Relaxed structures: Y2NF2Br

In Y2NF2Br, every Y atom was replaced by Sc or La. Each began in the structure of Y2NF2Br, and the atoms and the lattice relaxed within its symmetry.

Y2NF2Br (P-6m2), unstable to distortion according to a learned potential, relaxed in LDA (GPAW):
{"group": "P-6m2", "cell": {"a": 3.87, "c": 15.355}, "sites": [["Br", "2h", "1/3", "2/3", 0.1796], ["F", "1a", 0, 0, 0], ["F", "1b", 0, 0, 0.5], ["F", "1d", "1/3", "2/3", 0.5], ["F", "1e", "2/3", "1/3", 0], ["N", "2i", "2/3", "1/3", 0.3508], ["Y", "1c", "1/3", "2/3", 0], ["Y", "1f", "2/3", "1/3", 0.5], ["Y", "2g", 0, 0, 0.3175]]}

La2NF2Br (P-6m2), held on the lattice of Y2NF2Br, relaxed in LDA (GPAW):
{"group": "P-6m2", "cell": {"a": 3.87, "c": 15.355}, "sites": [["Br", "2h", "1/3", "2/3", 0.1795], ["F", "1a", 0, 0, 0], ["F", "1b", 0, 0, 0.5], ["F", "1d", "1/3", "2/3", 0.5], ["F", "1e", "2/3", "1/3", 0], ["La", "1c", "1/3", "2/3", 0], ["La", "1f", "2/3", "1/3", 0.5], ["La", "2g", 0, 0, 0.3094], ["N", "2i", "2/3", "1/3", 0.3456]]}
